Relaxed structures: LiPt2

The amount of Bi in LiPt2 was varied, by putting it in place of one Li atom in cells of 24 and 12 atoms. In each cell the atoms and the lattice relaxed.

Bi substituting for Li in LiPt2 (Fd-3m), 12.5% Bi, relaxed in r2SCAN (VASP):
{"group": "P-43m", "cell": {"a": 7.431}, "sites": [["Bi", "1b", 0.5, 0.5, 0.5], ["Li", "3d", 0, 0, 0.5], ["Li", "4e", 0.2355, 0.2355, 0.2355], ["Pt", "4e", 0.1247, 0.1247, 0.8753], ["Pt", "12i", 0.1233, 0.3741, 0.6259]]}

Bi substituting for Li in LiPt2 (Fd-3m), 12.5% Bi, relaxed in PBE (VASP):
{"group": "P-43m", "cell": {"a": 7.482}, "sites": [["Bi", "1b", 0.5, 0.5, 0.5], ["Li", "3d", 0, 0, 0.5], ["Li", "4e", 0.236, 0.236, 0.236], ["Pt", "4e", 0.1248, 0.1248, 0.8752], ["Pt", "12i", 0.1231, 0.3741, 0.6259]]}

Bi substituting for Li in LiPt2 (Fd-3m), 25% Bi, relaxed in r2SCAN (VASP):
{"group": "P-4m2", "cell": {"a": 5.278, "c": 7.508}, "sites": [["Bi", "1c", 0.5, 0.5, 0.5], ["Li", "1a", 0, 0, 0], ["Li", "2g", 0, 0.5, 0.7878], ["Pt", "4j", 0, 0.2486, 0.3734], ["Pt", "4k", 0.2499, 0.5, 0.124]]}

Bi substituting for Li in LiPt2 (Fd-3m), 25% Bi, relaxed in PBE (VASP):
{"group": "P-4m2", "cell": {"a": 5.316, "c": 7.557}, "sites": [["Bi", "1c", 0.5, 0.5, 0.5], ["Li", "1a", 0, 0, 0], ["Li", "2g", 0, 0.5, 0.7856], ["Pt", "4j", 0, 0.2484, 0.3733], ["Pt", "4k", 0.2497, 0.5, 0.1237]]}
